Relaxed structures from a DFT study of In2O3 (Ia-3) with Ta on 6.25% of the In sites (1.9×10²¹ cm⁻³); periodic array of neutral dopants, site beside 6 O, at the undoped r2SCAN lattice

They can include metastable forms, forms that only their symmetry keeps from distorting, and reference structures, such as a clean host or a free molecule. Many lattices were held, and may come from another functional.

A doped cell (In15TaO24), relaxed in r2SCAN on the undoped crystal's lattice:
{"group": "C2", "cell": {"a": 14.364, "b": 10.157, "c": 10.157, "beta": 135.0}, "sites": [["In", "2a", 0, 0.4687, 0], ["In", "2b", 0, 0.0321, 0.5], ["In", "2b", 0, 0.5311, 0.5], ["In", "4c", 0.0288, 0.7469, 0.2805], ["In", "4c", 0.0304, 0.2516, 0.779], ["In", "4c", 0.2472, 0.4979, 0.9666], ["In", "4c", 0.2489, 0.7508, 0.7453], ["In", "4c", 0.2491, 0.0026, 0.5316], ["In", "4c", 0.2499, 0.2481, 0.7528], ["O", "4c", 0.0986, 0.111, 0.0127], ["O", "4c", 0.1074, 0.8817, 0.5045], ["O", "4c", 0.1091, 0.6239, 0.2049], ["O", "4c", 0.112, 0.853, 0.9769], ["O", "4c", 0.1125, 0.3812, 0.7079], ["O", "4c", 0.1195, 0.1558, 0.4817], ["O", "4c", 0.1204, 0.3482, 0.2628], ["O", "4c", 0.1247, 0.6544, 0.7652], ["O", "4c", 0.1392, 0.9066, 0.2577], ["O", "4c", 0.1526, 0.6077, 0.5215], ["O", "4c", 0.1529, 0.1096, 0.79], ["O", "4c", 0.1536, 0.3843, 0.0231], ["Ta", "2a", 0, 0.9696, 0]]}

A doped cell (In15TaO24), relaxed in r2SCAN on the undoped crystal's lattice:
{"group": "R-3", "cell": {"a": 14.364, "c": 8.796}, "sites": [["In", "9e", 0, 0.5, 0], ["In", "18f", 0.0132, 0.7717, 0.0203], ["In", "18f", 0.071, 0.1764, 0.6438], ["O", "18f", 0.0012, 0.2696, 0.7399], ["O", "18f", 0.0113, 0.4829, 0.7505], ["O", "18f", 0.0632, 0.1653, 0.3919], ["O", "18f", 0.0656, 0.9264, 0.8832], ["Ta", "3a", 0, 0, 0]]}
